Relaxed structures: IrO2

In IrO2, every O atom was replaced by S or Se. Each began in the structure of IrO2, and the atoms and the lattice relaxed within its symmetry.

IrO2 (P42/mnm), relaxed in r2SCAN (our DFT code):
{"group": "P4_2/mnm", "cell": {"a": 4.487, "c": 3.162}, "sites": [["Ir", "2a", 0, 0, 0], ["O", "4f", 0.1914, 0.8086, 0.5]]}

IrO2 (P42/mnm), relaxed in LDA (VASP):
{"group": "P4_2/mnm", "cell": {"a": 4.454, "c": 3.152}, "sites": [["Ir", "2a", 0, 0, 0], ["O", "4f", 0.1909, 0.8091, 0.5]]}

IrO2 (P42/mnm), relaxed in TM (VASP):
{"group": "P4_2/mnm", "cell": {"a": 4.502, "c": 3.196}, "sites": [["Ir", "2a", 0, 0, 0], ["O", "4f", 0.1906, 0.8094, 0.5]]}

IrO2 (P42/mnm), relaxed in SCAN (VASP):
{"group": "P4_2/mnm", "cell": {"a": 4.48, "c": 3.166}, "sites": [["Ir", "2a", 0, 0, 0], ["O", "4f", 0.1912, 0.8088, 0.5]]}

IrS2 (P42/mnm), unstable to distortion according to a learned potential, relaxed in r2SCAN (our DFT code):
{"group": "P4_2/mnm", "cell": {"a": 5.348, "c": 3.687}, "sites": [["Ir", "2a", 0, 0, 0], ["S", "4f", 0.1922, 0.8078, 0.5]]}

IrS2 (P42/mnm), unstable to distortion according to a learned potential, relaxed in PBEsol (our DFT code):
{"group": "P4_2/mnm", "cell": {"a": 5.296, "c": 3.687}, "sites": [["Ir", "2a", 0, 0, 0], ["S", "4f", 0.1915, 0.8085, 0.5]]}

IrS2 (P42/mnm), unstable to distortion according to a learned potential, relaxed in LDA (VASP):
{"group": "P4_2/mnm", "cell": {"a": 5.283, "c": 3.681}, "sites": [["Ir", "2a", 0, 0, 0], ["S", "4f", 0.1915, 0.8085, 0.5]]}

IrS2 (P42/mnm), unstable to distortion according to a learned potential, relaxed in TM (VASP):
{"group": "P4_2/mnm", "cell": {"a": 5.317, "c": 3.701}, "sites": [["Ir", "2a", 0, 0, 0], ["S", "4f", 0.1913, 0.8087, 0.5]]}

IrS2 (P42/mnm), unstable to distortion according to a learned potential, relaxed in SCAN (VASP):
{"group": "P4_2/mnm", "cell": {"a": 5.3, "c": 3.671}, "sites": [["Ir", "2a", 0, 0, 0], ["S", "4f", 0.1916, 0.8084, 0.5]]}

IrSe2 (P42/mnm), unstable to distortion according to a learned potential, relaxed in r2SCAN (our DFT code):
{"group": "P4_2/mnm", "cell": {"a": 5.653, "c": 3.895}, "sites": [["Ir", "2a", 0, 0, 0], ["Se", "4f", 0.1923, 0.8077, 0.5]]}

IrSe2 (P42/mnm), unstable to distortion according to a learned potential, relaxed in PBEsol (our DFT code):
{"group": "P4_2/mnm", "cell": {"a": 5.599, "c": 3.901}, "sites": [["Ir", "2a", 0, 0, 0], ["Se", "4f", 0.1916, 0.8084, 0.5]]}

IrSe2 (P42/mnm), unstable to distortion according to a learned potential, relaxed in LDA (VASP):
{"group": "P4_2/mnm", "cell": {"a": 5.581, "c": 3.891}, "sites": [["Ir", "2a", 0, 0, 0], ["Se", "4f", 0.1918, 0.8082, 0.5]]}

IrSe2 (P42/mnm), unstable to distortion according to a learned potential, relaxed in TM (VASP):
{"group": "P4_2/mnm", "cell": {"a": 5.608, "c": 3.908}, "sites": [["Ir", "2a", 0, 0, 0], ["Se", "4f", 0.1914, 0.8086, 0.5]]}

IrSe2 (P42/mnm), unstable to distortion according to a learned potential, relaxed in SCAN (VASP):
{"group": "P4_2/mnm", "cell": {"a": 5.597, "c": 3.879}, "sites": [["Ir", "2a", 0, 0, 0], ["Se", "4f", 0.1916, 0.8084, 0.5]]}
